Computed properties of Cd6Hg2MgZnTe10 (Pm)

This crystal was modelled from Cd3HgZnTe5 (R3m; itself made from CdTe by substitution) by replacing 50% of the Zn by Mg in an ordered pattern.

PBE: plane-wave DFT (VASP), gave the structure
PBE0@PBE: hybrid DFT (GPAW), at the PBE geometry
PET-MAD-S 1.6: machine-learned potential, relaxed for itself

Computing times, on virtual CPUs of a shared server
Method | k-points | One run
PBE (VASP) | 5×3×1 | not given
LAK (VASP) | 5×3×1 | not given
PBE0@PBE (GPAW) | 3×2×1 | 2.9 min on 8 CPUs
PET-MAD-S 1.6 | n/a | under 1 s on 1 CPU
One run is the wall time to compute the 20-atom cell from scratch, at fixed geometry with those k-points, plus any analysis of its bands, orbitals and charges, which differs between methods.

Spin-orbit coupling is left out of the properties listed below, though the crystal holds Hg and Te.

The crystal is monoclinic (Pm). Its primitive cell in POSCAR format:
Cd6Hg2MgZnTe10
1.0
2.3265 4.0295 0
6.9732 -4.026 -0.0005
2.3255 -1.3426 -18.9398
Mg Zn Cd Te Hg
1 1 6 10 2
Direct
0 0.3998 0.7982
0.5 0.901 0.8
0 0.0001 0.9949
0.5 0.5022 0.997
0 0.6009 0.1996
0.5 0.1002 0.1974
0.5 0.6997 0.4027
0 0.1994 0.3997
0.5 0.452 0.1479
0 0.9503 0.146
0 0.5508 0.3506
0.5 0.0493 0.3487
0.5 0.6497 0.5538
0 0.149 0.5506
0.5 0.2371 0.7556
0 0.7578 0.7585
0 0.3516 0.9464
0.5 0.852 0.942
0.5 0.297 0.6036
0 0.8 0.607

At 0 K, PET-MAD-S 1.6 finds no imaginary vibration in a supercell of 80 atoms.

Property | PBE | PBE0@PBE | PET-MAD-S 1.6
Band gap (eV) | 0.27 | 1.62 | n/a
Formation energy (eV/atom) | −0.431 | n/a | −0.554
Volume per atom (Å³) | 35.48 | n/a | 34.41
Bulk modulus (GPa) | n/a | n/a | 39

The PBE gap is so narrow that the bands may be crossed or inverted.